Relaxed structures: CdSnO3

In CdSnO3, every Cd atom was replaced by Mg, Zn, Ba or Pb. Each began in the structure of CdSnO3, and the atoms and the lattice relaxed within its symmetry.

ZnSnO3 (R32), relaxed in PBE (GPAW):
{"group": "R32", "cell": {"a": 5.33, "c": 14.378}, "sites": [["O", "9d", 0, 0.3098, 0], ["O", "9e", 0, 0.7072, 0.5], ["Sn", "6c", 0, 0, 0.3965], ["Zn", "6c", 0, 0, 0.1126]]}

BaSnO3 (R32), unstable to distortion according to a learned potential, relaxed in PBE (GPAW):
{"group": "R32", "cell": {"a": 6.224, "c": 14.77}, "sites": [["Ba", "6c", 0, 0, 0.1224], ["O", "9d", 0, 0.3794, 0], ["O", "9e", 0, 0.758, 0.5], ["Sn", "6c", 0, 0, 0.3977]]}

PbSnO3 (R32), relaxed in PBE (GPAW):
{"group": "R32", "cell": {"a": 5.948, "c": 15.007}, "sites": [["O", "9d", 0, 0.3766, 0], ["O", "9e", 0, 0.7447, 0.5], ["Pb", "6c", 0, 0, 0.1114], ["Sn", "6c", 0, 0, 0.3966]]}

ZnSnO3 (R32), held on the lattice of CdSnO3, relaxed in PBE (GPAW):
{"group": "R32", "cell": {"a": 5.629, "c": 14.575}, "sites": [["O", "9d", 0, 0.3253, 0], ["O", "9e", 0, 0.7129, 0.5], ["Sn", "6c", 0, 0, 0.3949], ["Zn", "6c", 0, 0, 0.1208]]}
